Relaxed structures: NiAu2Zn3

Films of NiAu2Zn3 were cut with (110) or (101) faces. Each has the bulk's composition, and bare surfaces. Indices refer to the conventional cell of the ordered crystal (P4/mmm). The in-plane lattice was held at the bulk's, and all atoms relaxed.

NiAu2Zn3 (P4/mmm), relaxed in r2SCAN+rVV10:
{"group": "P4/mmm", "cell": {"a": 2.993, "c": 9.415}, "sites": [["Au", "2g", 0, 0, 0.3171], ["Ni", "1a", 0, 0, 0], ["Zn", "1d", 0.5, 0.5, 0.5], ["Zn", "2h", 0.5, 0.5, 0.1386]]}

The (110) surface of NiAu2Zn3 (P4/mmm), 8.5 Å film, relaxed in r2SCAN:
24
Lattice="9.4635 0 0 0 4.2527 0 0 0 19.3618" pbc="T T F"
Zn 1.328 0 6.449
Zn 8.136 0 6.449
Zn 4.732 0 6.489
Au 2.877 2.126 6.475
Au 6.586 2.126 6.475
Ni 0 2.126 6.696
Zn 4.732 2.126 8.409
Ni 0 0 8.618
Au 3.078 0 8.684
Au 6.386 0 8.684
Zn 1.346 2.126 8.668
Zn 8.117 2.126 8.668
Zn 1.346 0 10.694
Zn 8.117 0 10.694
Ni 0 2.126 10.744
Au 3.078 2.126 10.678
Au 6.386 2.126 10.678
Zn 4.732 0 10.953
Ni 0 0 12.665
Au 2.877 0 12.887
Au 6.586 0 12.887
Zn 1.328 2.126 12.913
Zn 4.732 2.126 12.873
Zn 8.136 2.126 12.913

The (110) surface of NiAu2Zn3 (P4/mmm), 8.5 Å film, relaxed in PBEsol:
24
Lattice="9.3604 0 0 0 4.2415 0 0 0 19.3618" pbc="T T F"
Zn 1.324 0 6.443
Zn 8.036 0 6.443
Zn 4.68 0 6.495
Au 2.874 2.121 6.508
Au 6.486 2.121 6.508
Ni 0 2.121 6.686
Zn 4.68 2.121 8.471
Ni 0 0 8.611
Au 3.025 0 8.677
Au 6.336 0 8.677
Zn 1.331 2.121 8.666
Zn 8.03 2.121 8.666
Zn 1.331 0 10.695
Zn 8.03 0 10.695
Au 3.025 2.121 10.685
Au 6.336 2.121 10.685
Ni 0 2.121 10.751
Zn 4.68 0 10.891
Ni 0 0 12.675
Au 2.874 0 12.854
Au 6.486 0 12.854
Zn 1.324 2.121 12.918
Zn 4.68 2.121 12.867
Zn 8.036 2.121 12.918

The (110) surface of NiAu2Zn3 (P4/mmm), 8.5 Å film, relaxed in r2SCAN+rVV10:
24
Lattice="9.4222 0 0 0 4.2316 0 0 0 19.3618" pbc="T T F"
Zn 1.325 0 6.453
Zn 4.711 0 6.495
Zn 8.097 0 6.453
Au 2.883 2.116 6.496
Au 6.54 2.116 6.496
Ni 0 2.116 6.699
Zn 4.711 2.116 8.444
Ni 0 0 8.621
Au 3.056 0 8.682
Au 6.367 0 8.682
Zn 1.339 2.116 8.668
Zn 8.083 2.116 8.668
Zn 1.339 0 10.694
Zn 8.083 0 10.694
Ni 0 2.116 10.741
Au 3.056 2.116 10.68
Au 6.367 2.116 10.68
Zn 4.711 0 10.918
Ni 0 0 12.662
Au 2.883 0 12.865
Au 6.54 0 12.865
Zn 1.325 2.116 12.909
Zn 4.711 2.116 12.867
Zn 8.097 2.116 12.909

The (101) surface of NiAu2Zn3 (P4/mmm), 8.6 Å film, relaxed in r2SCAN:
18
Lattice="9.9298 0 0 0 3.0071 0 0 0 20.773" pbc="T T F"
Zn 0.087 1.504 6.489
Au 6.008 0 6.795
Zn 3.951 1.504 7.349
Ni 8.59 0 7.648
Au 1.859 0 7.78
Zn 7.009 1.504 8.717
Zn 9.715 1.504 9.184
Au 5.126 0 9.891
Ni 8.081 0 10.387
Zn 3.117 1.504 10.387
Au 1.107 0 10.882
Zn 6.448 1.504 11.589
Zn 9.154 1.504 12.056
Au 4.375 0 12.993
Ni 7.573 0 13.125
Zn 2.282 1.504 13.424
Au 0.225 0 13.978
Zn 6.146 1.504 14.284

The (101) surface of NiAu2Zn3 (P4/mmm), 8.6 Å film, relaxed in PBEsol:
18
Lattice="9.8292 0 0 0 2.9992 0 0 0 20.773" pbc="T T F"
Au 6.173 0 6.696
Zn 0.456 1.5 6.722
Zn 4.156 1.5 7.393
Ni 8.682 0 7.662
Au 2.129 0 8.126
Zn 7.042 1.5 8.66
Zn 9.69 1.5 9.289
Au 5.09 0 9.718
Ni 8 0 10.387
Zn 3.085 1.5 10.387
Au 1.079 0 11.055
Zn 6.309 1.5 11.484
Zn 8.957 1.5 12.113
Au 4.041 0 12.647
Ni 7.317 0 13.111
Zn 2.014 1.5 13.38
Au 9.826 0 14.077
Zn 5.714 1.5 14.051

The (101) surface of NiAu2Zn3 (P4/mmm), 8.6 Å film, relaxed in r2SCAN+rVV10:
18
Lattice="9.8858 0 0 0 2.9922 0 0 0 20.773" pbc="T T F"
Zn 0.204 1.496 6.55
Au 6.048 0 6.774
Zn 4.01 1.496 7.412
Ni 8.615 0 7.656
Au 1.928 0 7.911
Zn 7.018 1.496 8.702
Zn 9.699 1.496 9.221
Au 5.106 0 9.828
Ni 8.046 0 10.387
Zn 3.103 1.496 10.387
Au 1.1 0 10.945
Zn 6.393 1.496 11.552
Zn 9.073 1.496 12.071
Au 4.278 0 12.862
Ni 7.477 0 13.117
Zn 2.196 1.496 13.361
Au 0.157 0 13.999
Zn 6.002 1.496 14.223
